Relaxed structures: HfPt2Se3Te3

In HfPt2Se3Te3, every Hf atom was replaced by Ti or Zr. Each began in the structure of HfPt2Se3Te3, and the atoms and the lattice relaxed within its symmetry.

HfPt2Se3Te3 (P3m1), relaxed in rVV10 (our DFT code):
{"group": "P3m1", "cell": {"a": 3.923, "c": 17.269}, "sites": [["Hf", "1a", 0, 0, 0.6737], ["Pt", "1a", 0, 0, 0.0173], ["Pt", "1a", 0, 0, 0.3067], ["Se", "1b", "1/3", "2/3", 0.0905], ["Se", "1c", "2/3", "1/3", 0.2305], ["Se", "1c", "2/3", "1/3", 0.9439], ["Te", "1b", "1/3", "2/3", 0.3903], ["Te", "1b", "1/3", "2/3", 0.7787], ["Te", "1c", "2/3", "1/3", 0.5684]]}

HfPt2Se3Te3 (P3m1), relaxed in r2SCAN+rVV10 (our DFT code):
{"group": "P3m1", "cell": {"a": 3.847, "c": 17.288}, "sites": [["Hf", "1a", 0, 0, 0.6739], ["Pt", "1a", 0, 0, 0.019], ["Pt", "1a", 0, 0, 0.3049], ["Se", "1b", "1/3", "2/3", 0.0902], ["Se", "1c", "2/3", "1/3", 0.2307], ["Se", "1c", "2/3", "1/3", 0.9471], ["Te", "1b", "1/3", "2/3", 0.3868], ["Te", "1b", "1/3", "2/3", 0.7778], ["Te", "1c", "2/3", "1/3", 0.5696]]}

HfPt2Se3Te3 (P3m1), relaxed in HSE06+D3(BJ) (our DFT code):
{"group": "P3m1", "cell": {"a": 3.799, "c": 16.185}, "sites": [["Hf", "1a", 0, 0, 0.6725], ["Pt", "1a", 0, 0, 0.0186], ["Pt", "1a", 0, 0, 0.3063], ["Se", "1b", "1/3", "2/3", 0.0939], ["Se", "1c", "2/3", "1/3", 0.2283], ["Se", "1c", "2/3", "1/3", 0.943], ["Te", "1b", "1/3", "2/3", 0.3929], ["Te", "1b", "1/3", "2/3", 0.7835], ["Te", "1c", "2/3", "1/3", 0.5609]]}

HfPt2Se3Te3 (P3m1), relaxed in optB88-vdW (CP2K):
{"group": "P3m1", "cell": {"a": 3.904, "c": 17.65}, "sites": [["Hf", "1a", 0, 0, 0.6753], ["Pt", "1a", 0, 0, 0.0185], ["Pt", "1a", 0, 0, 0.3032], ["Se", "1b", "1/3", "2/3", 0.0902], ["Se", "1c", "2/3", "1/3", 0.2293], ["Se", "1c", "2/3", "1/3", 0.9465], ["Te", "1b", "1/3", "2/3", 0.3867], ["Te", "1b", "1/3", "2/3", 0.7772], ["Te", "1c", "2/3", "1/3", 0.573]]}

TiPt2Se3Te3 (P3m1), relaxed in r2SCAN+D3(BJ) (our DFT code):
{"group": "P3m1", "cell": {"a": 3.802, "c": 16.982}, "sites": [["Pt", "1a", 0, 0, 0.0146], ["Pt", "1a", 0, 0, 0.3096], ["Se", "1b", "1/3", "2/3", 0.0883], ["Se", "1c", "2/3", "1/3", 0.2328], ["Se", "1c", "2/3", "1/3", 0.9402], ["Te", "1b", "1/3", "2/3", 0.3943], ["Te", "1b", "1/3", "2/3", 0.7723], ["Te", "1c", "2/3", "1/3", 0.5744], ["Ti", "1a", 0, 0, 0.6734]]}

TiPt2Se3Te3 (P3m1), relaxed in rVV10 (our DFT code):
{"group": "P3m1", "cell": {"a": 3.883, "c": 17.039}, "sites": [["Pt", "1a", 0, 0, 0.0133], ["Pt", "1a", 0, 0, 0.3109], ["Se", "1b", "1/3", "2/3", 0.0887], ["Se", "1c", "2/3", "1/3", 0.2325], ["Se", "1c", "2/3", "1/3", 0.9376], ["Te", "1b", "1/3", "2/3", 0.397], ["Te", "1b", "1/3", "2/3", 0.7728], ["Te", "1c", "2/3", "1/3", 0.5739], ["Ti", "1a", 0, 0, 0.6734]]}

TiPt2Se3Te3 (P3m1), relaxed in r2SCAN+rVV10 (our DFT code):
{"group": "P3m1", "cell": {"a": 3.804, "c": 17.089}, "sites": [["Pt", "1a", 0, 0, 0.0149], ["Pt", "1a", 0, 0, 0.309], ["Se", "1b", "1/3", "2/3", 0.0882], ["Se", "1c", "2/3", "1/3", 0.2327], ["Se", "1c", "2/3", "1/3", 0.9409], ["Te", "1b", "1/3", "2/3", 0.3933], ["Te", "1b", "1/3", "2/3", 0.7722], ["Te", "1c", "2/3", "1/3", 0.575], ["Ti", "1a", 0, 0, 0.6737]]}

TiPt2Se3Te3 (P3m1), relaxed in HSE06+D3(BJ) (our DFT code):
{"group": "P3m1", "cell": {"a": 3.758, "c": 15.957}, "sites": [["Pt", "1a", 0, 0, 0.0145], ["Pt", "1a", 0, 0, 0.3103], ["Se", "1b", "1/3", "2/3", 0.0922], ["Se", "1c", "2/3", "1/3", 0.2299], ["Se", "1c", "2/3", "1/3", 0.9365], ["Te", "1b", "1/3", "2/3", 0.3997], ["Te", "1b", "1/3", "2/3", 0.7763], ["Te", "1c", "2/3", "1/3", 0.5682], ["Ti", "1a", 0, 0, 0.6724]]}

TiPt2Se3Te3 (P3m1), relaxed in optB88-vdW (CP2K):
{"group": "P3m1", "cell": {"a": 3.86, "c": 17.447}, "sites": [["Pt", "1a", 0, 0, 0.0146], ["Pt", "1a", 0, 0, 0.307], ["Se", "1b", "1/3", "2/3", 0.0883], ["Se", "1c", "2/3", "1/3", 0.2312], ["Se", "1c", "2/3", "1/3", 0.9405], ["Te", "1b", "1/3", "2/3", 0.3929], ["Te", "1b", "1/3", "2/3", 0.7723], ["Te", "1c", "2/3", "1/3", 0.578], ["Ti", "1a", 0, 0, 0.6752]]}

ZrPt2Se3Te3 (P3m1), relaxed in rVV10 (our DFT code):
{"group": "P3m1", "cell": {"a": 3.926, "c": 17.193}, "sites": [["Pt", "1a", 0, 0, 0.0171], ["Pt", "1a", 0, 0, 0.3073], ["Se", "1b", "1/3", "2/3", 0.0906], ["Se", "1c", "2/3", "1/3", 0.2308], ["Se", "1c", "2/3", "1/3", 0.9433], ["Te", "1b", "1/3", "2/3", 0.3912], ["Te", "1b", "1/3", "2/3", 0.7806], ["Te", "1c", "2/3", "1/3", 0.5657], ["Zr", "1a", 0, 0, 0.6733]]}

ZrPt2Se3Te3 (P3m1), relaxed in r2SCAN+rVV10 (our DFT code):
{"group": "P3m1", "cell": {"a": 3.852, "c": 17.158}, "sites": [["Pt", "1a", 0, 0, 0.0188], ["Pt", "1a", 0, 0, 0.3059], ["Se", "1b", "1/3", "2/3", 0.0904], ["Se", "1c", "2/3", "1/3", 0.2312], ["Se", "1c", "2/3", "1/3", 0.9466], ["Te", "1b", "1/3", "2/3", 0.3881], ["Te", "1b", "1/3", "2/3", 0.7798], ["Te", "1c", "2/3", "1/3", 0.5661], ["Zr", "1a", 0, 0, 0.6731]]}

ZrPt2Se3Te3 (P3m1), relaxed in HSE06+D3(BJ) (our DFT code):
{"group": "P3m1", "cell": {"a": 3.797, "c": 16.117}, "sites": [["Pt", "1a", 0, 0, 0.0183], ["Pt", "1a", 0, 0, 0.307], ["Se", "1b", "1/3", "2/3", 0.0939], ["Se", "1c", "2/3", "1/3", 0.2287], ["Se", "1c", "2/3", "1/3", 0.9423], ["Te", "1b", "1/3", "2/3", 0.394], ["Te", "1b", "1/3", "2/3", 0.785], ["Te", "1c", "2/3", "1/3", 0.5587], ["Zr", "1a", 0, 0, 0.6722]]}

ZrPt2Se3Te3 (P3m1), relaxed in optB88-vdW (CP2K):
{"group": "P3m1", "cell": {"a": 3.905, "c": 17.58}, "sites": [["Pt", "1a", 0, 0, 0.0184], ["Pt", "1a", 0, 0, 0.3039], ["Se", "1b", "1/3", "2/3", 0.0903], ["Se", "1c", "2/3", "1/3", 0.2297], ["Se", "1c", "2/3", "1/3", 0.9461], ["Te", "1b", "1/3", "2/3", 0.3876], ["Te", "1b", "1/3", "2/3", 0.7791], ["Te", "1c", "2/3", "1/3", 0.5701], ["Zr", "1a", 0, 0, 0.6748]]}

TiPt2Se3Te3 (P3m1), held on the lattice of HfPt2Se3Te3, relaxed in r2SCAN+D3(BJ) (our DFT code):
{"group": "P3m1", "cell": {"a": 3.846, "c": 17.237}, "sites": [["Pt", "1a", 0, 0, 0.0156], ["Pt", "1a", 0, 0, 0.3087], ["Se", "1b", "1/3", "2/3", 0.0872], ["Se", "1c", "2/3", "1/3", 0.2339], ["Se", "1c", "2/3", "1/3", 0.9433], ["Te", "1b", "1/3", "2/3", 0.391], ["Te", "1b", "1/3", "2/3", 0.7703], ["Te", "1c", "2/3", "1/3", 0.5764], ["Ti", "1a", 0, 0, 0.6735]]}

TiPt2Se3Te3 (P3m1), held on the lattice of HfPt2Se3Te3, relaxed in rVV10 (our DFT code):
{"group": "P3m1", "cell": {"a": 3.923, "c": 17.269}, "sites": [["Pt", "1a", 0, 0, 0.0139], ["Pt", "1a", 0, 0, 0.3104], ["Se", "1b", "1/3", "2/3", 0.0875], ["Se", "1c", "2/3", "1/3", 0.2337], ["Se", "1c", "2/3", "1/3", 0.94], ["Te", "1b", "1/3", "2/3", 0.3943], ["Te", "1b", "1/3", "2/3", 0.7711], ["Te", "1c", "2/3", "1/3", 0.5756], ["Ti", "1a", 0, 0, 0.6735]]}

TiPt2Se3Te3 (P3m1), held on the lattice of HfPt2Se3Te3, relaxed in r2SCAN+rVV10 (our DFT code):
{"group": "P3m1", "cell": {"a": 3.848, "c": 17.282}, "sites": [["Pt", "1a", 0, 0, 0.0158], ["Pt", "1a", 0, 0, 0.3081], ["Se", "1b", "1/3", "2/3", 0.0873], ["Se", "1c", "2/3", "1/3", 0.2335], ["Se", "1c", "2/3", "1/3", 0.9436], ["Te", "1b", "1/3", "2/3", 0.3902], ["Te", "1b", "1/3", "2/3", 0.7707], ["Te", "1c", "2/3", "1/3", 0.5769], ["Ti", "1a", 0, 0, 0.6739]]}

TiPt2Se3Te3 (P3m1), held on the lattice of HfPt2Se3Te3, relaxed in HSE06+D3(BJ) (our DFT code):
{"group": "P3m1", "cell": {"a": 3.799, "c": 16.183}, "sites": [["Pt", "1a", 0, 0, 0.0153], ["Pt", "1a", 0, 0, 0.31], ["Se", "1b", "1/3", "2/3", 0.0912], ["Se", "1c", "2/3", "1/3", 0.2314], ["Se", "1c", "2/3", "1/3", 0.9391], ["Te", "1b", "1/3", "2/3", 0.3972], ["Te", "1b", "1/3", "2/3", 0.7743], ["Te", "1c", "2/3", "1/3", 0.5694], ["Ti", "1a", 0, 0, 0.672]]}

TiPt2Se3Te3 (P3m1), held on the lattice of HfPt2Se3Te3, relaxed in optB88-vdW (CP2K):
{"group": "P3m1", "cell": {"a": 3.904, "c": 17.651}, "sites": [["Pt", "1a", 0, 0, 0.0157], ["Pt", "1a", 0, 0, 0.3058], ["Se", "1b", "1/3", "2/3", 0.0877], ["Se", "1c", "2/3", "1/3", 0.2317], ["Se", "1c", "2/3", "1/3", 0.9434], ["Te", "1b", "1/3", "2/3", 0.3896], ["Te", "1b", "1/3", "2/3", 0.7709], ["Te", "1c", "2/3", "1/3", 0.5798], ["Ti", "1a", 0, 0, 0.6754]]}
